Orthorhombic W4IrPtNi2Al8 from first principles

W4IrPtNi2Al8 was built from Ru2PtNiAl4 (Pmm2; itself made from NiAl by substitution) by replacing 50% of the Pt by Ir in an ordered pattern, then replacing Ru by W.

r2SCAN: meta-GGA DFT (VASP), gave the structure
PBEsol: plane-wave DFT (VASP), relaxed for itself
MACE-MPA-0: machine-learned potential, relaxed for itself

Computing times, on virtual CPUs of a shared Intel Xeon server
Method | k-points | One run
r2SCAN (VASP) | 6×6×6 | 3.8 min on 12 CPUs
PBEsol (VASP) | 6×6×6 | 2.2 min on 6 CPUs
v2-sregTM (VASP) | 6×6×6 | 4.6 min on 8 CPUs
LAK (VASP) | 6×6×6 | 8 min on 6 CPUs
MACE-MPA-0 | n/a | under 1 s on 1 CPU
One run is the wall time to compute the 16-atom cell from scratch, at fixed geometry with those k-points, plus any analysis of its bands, orbitals and charges, which differs between methods.

The cell's proportions changed by 23% as it relaxed. A machine-learned potential finds that this structure, once disturbed, distorts and gains at least 19 meV per atom. The properties listed below are for a state with no moment on Ni. Optical values are for the mean permittivity over polarisations, from direct transitions, broadened by 0.1 eV or more, and lack excitons, local fields and phonons. They have a k-mesh of their own (8×8×8), which can leave them a few per cent off. Free electrons have Gaussian fillings of 0.2 eV here, and an assumed damping of 0.1 eV. In tests on known metals, the reflectance of orange or red light was typically 5 points off, but up to 30 in coloured ones such as copper and gold. In tests on known crystals, the index and extinction at 193 nm were typically 0.1 off, and at times 0.6. The density of states is a broadened average over interpolated bands, and can be 20% or more from the value at the Fermi level itself.

data_W4IrPtNi2Al8
_symmetry_space_group_name_H-M 'Fmm2'
_symmetry_Int_Tables_number 42
_cell_length_a 5.526
_cell_length_b 8.839
_cell_length_c 18.642
_cell_angle_alpha 90
_cell_angle_beta 90
_cell_angle_gamma 90
loop_
_atom_site_label
_atom_site_fract_x
_atom_site_fract_y
_atom_site_fract_z
Al1 0.2478 0 0.2408
Al2 0.25 0.25 0.3805
Al3 0.2507 0 0.4739
Al4 0.25 0.25 0.155
Ni1 0 0.2459 0.2636
W1 0 0.251 0.0241
W2 0 0 0.6045
W3 0 0 0.1043
Ir1 0 0 0.3592
Pt1 0 0 0.8561

Property | r2SCAN | PBEsol | MACE-MPA-0
Formation energy (eV/atom) | −0.364 | −0.334 | −0.357
Volume per atom (Å³) | 14.23 | 14.14 | 14.06
Reflectance at 589 nm (%) | 55.5 | 57.1 | n/a
Refractive index at 589 nm | 3.05 | 3.32 | n/a
Extinction coefficient at 193 nm | 2.14 | 2.28 | n/a
Density of states within 0.4 eV of E_F (states/eV per atom) | 0.46 | 0.49 | n/a

It has no band gap in r2SCAN.

At 0 K, MACE-MPA-0 finds it unstable, with imaginary vibration at the zone centre (down to 54i cm⁻¹).